Relaxed structures: SrW2O6

One point defect at a time was put into SrW2O6: O vacancy (site 1 of 2); W vacancy. The perfect cell has 27 atoms. Its lattice was held, and the atoms relaxed.

A neutral O vacancy (site 1 of 2) in SrW2O6 (C2/m), 27-atom cell, relaxed in HSE06:
26
Lattice="2.283 -4.4021 5.5734 2.283 4.4021 5.5734 -5.3258 0 5.7834" pbc="T T T"
O 1.393 -2.741 3.865
O 1.393 2.741 3.865
O -3.367 0 4.155
Sr -0.308 0 5.624
Sr -5.264 0 5.773
O 2.903 0 7.13
O -2.233 0 7.25
O -1.841 -2.809 7.366
O 0.636 -1.61 7.366
O 0.636 1.61 7.366
O -1.841 2.809 7.366
W -0.381 -3.134 8.414
W 2.139 -1.273 8.419
W 2.139 1.273 8.419
W -0.381 3.134 8.414
W -2.956 -1.26 8.569
W -2.956 1.26 8.569
O 1.132 -2.746 9.494
O -1.434 -1.625 9.545
O -1.434 1.625 9.545
O 1.132 2.746 9.494
O 1.433 0 9.724
Sr -0.531 0 11.268
O 2.782 0 12.793
O -2.176 -2.776 13.114
O -2.176 2.776 13.114

A neutral O vacancy (site 1 of 2) in SrW2O6 (C2/m), 27-atom cell, relaxed in PBEsol:
26
Lattice="2.2694 -4.4074 5.5211 2.2694 4.4074 5.5211 -5.3274 0 5.7428" pbc="T T T"
O 1.406 -2.738 3.838
O 1.406 2.738 3.838
O -3.372 0 4.144
Sr -0.294 0 5.571
Sr -5.268 0 5.731
O 2.872 0 7.044
O -2.236 0 7.166
O -1.875 -2.801 7.292
O 0.602 -1.613 7.292
O 0.602 1.613 7.292
O -1.875 2.801 7.292
W -0.4 -3.133 8.344
W 2.119 -1.281 8.348
W 2.119 1.281 8.348
W -0.4 3.133 8.344
W -2.957 -1.268 8.492
W -2.957 1.268 8.492
O 1.13 -2.756 9.421
O 1.13 2.756 9.421
O -1.426 -1.632 9.48
O -1.426 1.632 9.48
O 1.417 0 9.664
Sr -0.562 0 11.172
O 2.758 0 12.664
O -2.217 -2.782 13.001
O -2.217 2.782 13.001

A neutral O vacancy (site 1 of 2) in SrW2O6 (C2/m), 27-atom cell, relaxed in r2SCAN:
26
Lattice="2.2716 -4.4176 5.5601 2.2716 4.4176 5.5601 -5.3407 0 5.7867" pbc="T T T"
O 1.394 -2.748 3.863
O 1.394 2.748 3.863
O -3.369 0 4.168
Sr -0.326 0 5.62
Sr -5.27 0 5.775
O 2.886 0 7.101
O -2.259 0 7.234
O 0.61 -1.616 7.347
O 0.61 1.616 7.347
O -1.869 -2.813 7.353
O -1.869 2.813 7.353
W -0.4 -3.146 8.4
W 2.121 -1.277 8.403
W 2.121 1.277 8.403
W -0.4 3.146 8.4
W -2.976 -1.264 8.567
W -2.976 1.264 8.567
O 1.12 -2.755 9.482
O -1.446 -1.635 9.54
O -1.446 1.635 9.54
O 1.12 2.755 9.482
O 1.416 0 9.721
Sr -0.557 0 11.252
O 2.762 0 12.759
O -2.215 -2.78 13.094
O -2.215 2.78 13.094

A neutral W vacancy in SrW2O6 (C2/m), 27-atom cell, relaxed in HSE06:
{"group": "C2", "cell": {"a": 12.046, "b": 8.804, "c": 7.862, "beta": 115.08}, "sites": [["O", "4c", 0.01, 0.9908, 0.2993], ["O", "4c", 0.0135, 0.3426, 0.3178], ["O", "4c", 0.0399, 0.6509, 0.3555], ["O", "4c", 0.1408, 0.1713, 0.9909], ["O", "4c", 0.1505, 0.4874, 0.0083], ["O", "4c", 0.1625, 0.4722, 0.6573], ["O", "4c", 0.1706, 0.8601, 0.0092], ["O", "4c", 0.1871, 0.8644, 0.6579], ["O", "4c", 0.1915, 0.1691, 0.713], ["Sr", "2a", 0, 0.6924, 0], ["Sr", "4c", 0.1925, 0.1558, 0.3881], ["W", "2b", 0, 0.5333, 0.5], ["W", "4c", 0.1448, 0.3321, 0.8534], ["W", "4c", 0.1491, 0.9848, 0.8001]]}

A neutral W vacancy in SrW2O6 (C2/m), 27-atom cell, relaxed in PBEsol:
{"group": "C2", "cell": {"a": 11.939, "b": 8.815, "c": 7.833, "beta": 114.8}, "sites": [["O", "4c", 0.0126, 0.9921, 0.3005], ["O", "4c", 0.0154, 0.3418, 0.32], ["O", "4c", 0.0418, 0.6507, 0.3545], ["O", "4c", 0.141, 0.1697, 0.9934], ["O", "4c", 0.1498, 0.4886, 0.0091], ["O", "4c", 0.1643, 0.4721, 0.6585], ["O", "4c", 0.1693, 0.8592, 0.0091], ["O", "4c", 0.1876, 0.8648, 0.6557], ["O", "4c", 0.1928, 0.1699, 0.7127], ["Sr", "2a", 0, 0.6921, 0], ["Sr", "4c", 0.195, 0.1561, 0.3929], ["W", "2b", 0, 0.532, 0.5], ["W", "4c", 0.1446, 0.3317, 0.8539], ["W", "4c", 0.1489, 0.9855, 0.8006]]}

A neutral W vacancy in SrW2O6 (C2/m), 27-atom cell, relaxed in r2SCAN:
{"group": "C2", "cell": {"a": 12.012, "b": 8.835, "c": 7.875, "beta": 115.07}, "sites": [["O", "4c", 0.0117, 0.9896, 0.2998], ["O", "4c", 0.0162, 0.342, 0.3184], ["O", "4c", 0.0424, 0.6513, 0.3569], ["O", "4c", 0.1396, 0.1704, 0.9938], ["O", "4c", 0.1486, 0.488, 0.0097], ["O", "4c", 0.1623, 0.4721, 0.66], ["O", "4c", 0.1714, 0.8592, 0.0075], ["O", "4c", 0.1871, 0.8661, 0.6545], ["O", "4c", 0.1907, 0.17, 0.7143], ["Sr", "2a", 0, 0.695, 0], ["Sr", "4c", 0.1951, 0.1549, 0.3928], ["W", "2b", 0, 0.5335, 0.5], ["W", "4c", 0.1425, 0.3317, 0.8556], ["W", "4c", 0.1486, 0.9847, 0.799]]}
